Relaxed structures: Y4C5

In Y4C5, one C atom in 20 (site 3 of 3) was replaced by Si or Ge. All runs used one cell of 36 atoms, in which the atoms and the lattice relaxed.

Y4C5 (Pbam), relaxed in HSEsol:
{"group": "Pbam", "cell": {"a": 6.52, "b": 11.877, "c": 3.631}, "sites": [["C", "2a", 0, 0, 0], ["C", "4h", 0.099, 0.657, 0.5], ["C", "4h", 0.1404, 0.7653, 0.5], ["Y", "4g", 0.1059, 0.1956, 0], ["Y", "4h", 0.2438, 0.958, 0.5]]}

Si substituting for C (site 3 of 3) in Y4C5 (Pbam), 1 in 20, relaxed in r2SCAN:
36
Lattice="0 0 7.4361 6.527 -0.0237 3.718 -0.044 12.3407 0" pbc="T T T"
C 2.462 1.745 1.859
C 2.704 3.045 1.859
Y 1.879 5.49 1.859
C 0.898 7.552 1.859
Si 0.428 9.257 1.859
Y 1.426 11.87 1.859
Y 5.35 10.267 3.61
C 6.332 0.09 3.684
Y 0.849 2.424 3.725
Y 4.216 3.908 3.734
C 3.51 6.144 3.722
Y 2.398 8.435 3.716
Y 4.839 0.747 5.577
C 2.465 1.758 5.577
C 5.725 2.954 5.577
C 2.662 3.077 5.577
C 6.276 4.153 5.577
Y 1.879 5.562 5.577
Y 5.032 6.897 5.577
C 0.781 7.866 5.577
C 0.42 9.117 5.577
C 4.033 9.15 5.577
C 3.461 10.356 5.577
Y 1.415 11.829 5.577
Y 0.849 2.424 7.43
Y 4.216 3.908 7.42
C 3.51 6.144 7.432
Y 2.398 8.435 7.438
C 6.332 0.09 7.47
Y 5.35 10.267 7.544
Y 4.849 0.862 9.295
C 5.74 3.041 9.295
C 6.304 4.239 9.295
Y 4.96 6.883 9.295
C 3.974 9.087 9.295
C 3.344 10.268 9.295

Si substituting for C (site 3 of 3) in Y4C5 (Pbam), 1 in 20, relaxed in PBEsol:
36
Lattice="0 0 7.3495 6.4521 -0.023 3.6748 -0.0425 12.2269 0" pbc="T T T"
C 2.43 1.731 1.837
C 2.655 3.04 1.837
Y 1.866 5.439 1.837
C 0.889 7.49 1.837
Si 0.428 9.191 1.837
Y 1.408 11.771 1.837
C 6.264 0.095 3.644
Y 5.29 10.169 3.556
Y 0.833 2.408 3.68
Y 4.161 3.86 3.691
C 3.467 6.09 3.679
Y 2.382 8.362 3.683
Y 4.77 0.722 5.512
C 2.435 1.743 5.512
C 5.644 2.919 5.512
C 2.61 3.068 5.512
C 6.194 4.126 5.512
Y 1.853 5.521 5.512
Y 4.992 6.804 5.512
C 0.776 7.804 5.512
C 0.442 9.074 5.512
C 4.034 9.053 5.512
C 3.44 10.257 5.512
Y 1.399 11.7 5.512
Y 0.833 2.408 7.345
Y 4.161 3.86 7.333
C 3.467 6.09 7.345
Y 2.382 8.362 7.341
C 6.264 0.095 7.38
Y 5.29 10.169 7.469
Y 4.78 0.839 9.187
C 5.659 3.003 9.187
C 6.217 4.209 9.187
Y 4.924 6.801 9.187
C 3.938 8.985 9.187
C 3.291 10.164 9.187

Si substituting for C (site 3 of 3) in Y4C5 (Pbam), 1 in 20, relaxed in HSE06:
36
Lattice="0 0 7.4136 6.508 -0.0281 3.7068 -0.0521 12.3324 0" pbc="T T T"
C 2.457 1.75 1.853
C 2.688 3.044 1.853
Y 1.868 5.491 1.853
C 0.895 7.548 1.853
Si 0.429 9.252 1.853
Y 1.414 11.862 1.853
Y 5.333 10.262 3.601
C 6.317 0.084 3.672
Y 0.841 2.418 3.716
Y 4.194 3.905 3.723
C 3.497 6.136 3.711
Y 2.387 8.419 3.701
Y 4.832 0.742 5.56
C 2.463 1.77 5.56
C 5.706 2.949 5.56
C 2.645 3.085 5.56
C 6.267 4.134 5.56
Y 1.874 5.553 5.56
Y 5.011 6.899 5.56
C 0.767 7.861 5.56
C 0.398 9.098 5.56
C 4.014 9.143 5.56
C 3.435 10.338 5.56
Y 1.41 11.835 5.56
C 6.317 0.084 7.448
Y 0.841 2.418 7.405
Y 4.194 3.905 7.397
C 3.497 6.136 7.41
Y 2.387 8.419 7.419
Y 5.333 10.262 7.519
Y 4.842 0.857 9.267
C 5.72 3.035 9.267
C 6.297 4.218 9.267
Y 4.929 6.877 9.267
C 3.955 9.082 9.267
C 3.313 10.247 9.267

Si substituting for C (site 3 of 3) in Y4C5 (Pbam), 1 in 20, relaxed in HSEsol:
36
Lattice="0 0 7.3559 6.4573 -0.0274 3.6779 -0.0508 12.2471 0" pbc="T T T"
C 2.434 1.742 1.839
C 2.657 3.036 1.839
Y 1.859 5.453 1.839
C 0.89 7.502 1.839
Si 0.434 9.198 1.839
Y 1.402 11.786 1.839
C 6.267 0.085 3.644
Y 5.292 10.187 3.569
Y 0.831 2.406 3.686
Y 4.157 3.869 3.694
C 3.471 6.093 3.682
Y 2.377 8.367 3.679
Y 4.785 0.727 5.517
C 2.442 1.759 5.517
C 5.655 2.925 5.517
C 2.613 3.074 5.517
C 6.21 4.112 5.517
Y 1.859 5.52 5.517
Y 4.983 6.835 5.517
C 0.765 7.814 5.517
C 0.409 9.056 5.517
C 4.006 9.072 5.517
C 3.419 10.265 5.517
Y 1.398 11.743 5.517
Y 0.831 2.406 7.347
Y 4.157 3.869 7.339
C 6.267 0.085 7.39
C 3.471 6.093 7.352
Y 2.377 8.367 7.355
Y 5.292 10.187 7.465
Y 4.794 0.844 9.195
C 5.667 3.009 9.195
C 6.239 4.194 9.195
Y 4.904 6.818 9.195
C 3.931 9.012 9.195
C 3.286 10.174 9.195

Ge substituting for C (site 3 of 3) in Y4C5 (Pbam), 1 in 20, relaxed in r2SCAN:
36
Lattice="0 0 7.4364 6.5247 -0.0203 3.7182 -0.0372 12.3868 0" pbc="T T T"
C 2.469 1.751 1.859
C 2.724 3.049 1.859
Y 1.888 5.5 1.859
C 0.919 7.542 1.859
Ge 0.398 9.32 1.859
Y 1.433 11.929 1.859
Y 5.32 10.331 3.603
C 6.33 0.095 3.685
Y 0.863 2.435 3.725
Y 4.233 3.933 3.735
C 3.52 6.163 3.726
Y 2.394 8.445 3.709
Y 4.84 0.774 5.577
C 2.467 1.762 5.577
C 5.736 2.967 5.577
C 2.683 3.078 5.577
C 6.288 4.166 5.577
Y 1.887 5.581 5.577
Y 5.036 6.927 5.577
C 0.781 7.897 5.577
C 0.4 9.14 5.577
C 4.014 9.181 5.577
C 3.45 10.389 5.577
Y 1.42 11.884 5.577
Y 0.863 2.435 7.43
Y 4.233 3.933 7.419
C 3.52 6.163 7.429
Y 2.394 8.445 7.446
C 6.33 0.095 7.47
Y 5.32 10.331 7.552
Y 4.855 0.889 9.296
C 5.753 3.059 9.296
C 6.322 4.255 9.296
Y 4.958 6.921 9.296
C 3.962 9.12 9.296
C 3.335 10.304 9.296

Ge substituting for C (site 3 of 3) in Y4C5 (Pbam), 1 in 20, relaxed in PBEsol:
36
Lattice="0 0 7.3511 6.4506 -0.0193 3.6755 -0.0351 12.2704 0" pbc="T T T"
C 2.435 1.736 1.838
C 2.675 3.043 1.838
Y 1.877 5.445 1.838
C 0.912 7.477 1.838
Ge 0.398 9.247 1.838
Y 1.416 11.826 1.838
Y 5.26 10.234 3.55
C 6.263 0.103 3.645
Y 0.846 2.418 3.681
Y 4.178 3.883 3.693
C 3.478 6.108 3.682
Y 2.383 8.37 3.679
Y 4.771 0.75 5.513
C 2.435 1.745 5.513
C 5.656 2.933 5.513
C 2.629 3.069 5.513
C 6.205 4.141 5.513
Y 1.862 5.539 5.513
Y 4.997 6.83 5.513
C 0.777 7.834 5.513
C 0.421 9.096 5.513
C 4.017 9.079 5.513
C 3.432 10.288 5.513
Y 1.404 11.751 5.513
Y 0.846 2.418 7.346
Y 4.178 3.883 7.334
C 3.478 6.108 7.345
Y 2.383 8.37 7.348
C 6.263 0.103 7.382
Y 5.26 10.234 7.477
Y 4.786 0.868 9.189
C 5.673 3.023 9.189
C 6.235 4.228 9.189
Y 4.926 6.836 9.189
C 3.928 9.016 9.189
C 3.284 10.199 9.189

Ge substituting for C (site 3 of 3) in Y4C5 (Pbam), 1 in 20, relaxed in HSE06:
36
Lattice="0 0 7.415 6.503 -0.0223 3.7075 -0.0408 12.3876 0" pbc="T T T"
C 2.463 1.757 1.854
C 2.714 3.049 1.854
Y 1.879 5.505 1.854
C 0.919 7.542 1.854
Ge 0.391 9.319 1.854
Y 1.425 11.931 1.854
Y 5.295 10.342 3.592
C 6.313 0.094 3.673
Y 0.859 2.431 3.717
Y 4.215 3.937 3.724
C 3.508 6.16 3.714
Y 2.383 8.434 3.694
Y 4.834 0.778 5.561
C 2.465 1.772 5.561
C 5.719 2.968 5.561
C 2.672 3.085 5.561
C 6.282 4.153 5.561
Y 1.885 5.576 5.561
Y 5.016 6.934 5.561
C 0.769 7.898 5.561
C 0.375 9.125 5.561
C 3.996 9.179 5.561
C 3.423 10.375 5.561
Y 1.419 11.9 5.561
C 6.313 0.094 7.45
Y 0.859 2.431 7.406
Y 4.215 3.937 7.398
C 3.508 6.16 7.408
Y 2.383 8.434 7.428
Y 5.295 10.342 7.531
Y 4.847 0.893 9.269
C 5.736 3.058 9.269
C 6.319 4.24 9.269
Y 4.927 6.924 9.269
C 3.942 9.121 9.269
C 3.3 10.288 9.269

Ge substituting for C (site 3 of 3) in Y4C5 (Pbam), 1 in 20, relaxed in HSEsol:
36
Lattice="0 0 7.356 6.4535 -0.0214 3.678 -0.0391 12.2986 0" pbc="T T T"
C 2.44 1.747 1.839
C 2.683 3.038 1.839
Y 1.871 5.466 1.839
C 0.916 7.494 1.839
Ge 0.396 9.26 1.839
Y 1.412 11.849 1.839
C 6.264 0.095 3.644
Y 5.257 10.264 3.561
Y 0.848 2.418 3.687
Y 4.179 3.899 3.695
C 3.483 6.115 3.684
Y 2.374 8.381 3.671
Y 4.786 0.763 5.517
C 2.444 1.761 5.517
C 5.668 2.944 5.517
C 2.64 3.073 5.517
C 6.225 4.131 5.517
Y 1.87 5.542 5.517
Y 4.989 6.869 5.517
C 0.768 7.848 5.517
C 0.387 9.08 5.517
C 3.99 9.105 5.517
C 3.409 10.3 5.517
Y 1.407 11.804 5.517
Y 0.848 2.418 7.347
Y 4.179 3.899 7.339
C 3.483 6.115 7.35
C 6.264 0.095 7.39
Y 2.374 8.381 7.362
Y 5.257 10.264 7.473
Y 4.799 0.879 9.195
C 5.683 3.032 9.195
C 6.261 4.215 9.195
Y 4.904 6.863 9.195
C 3.92 9.049 9.195
C 3.275 10.214 9.195
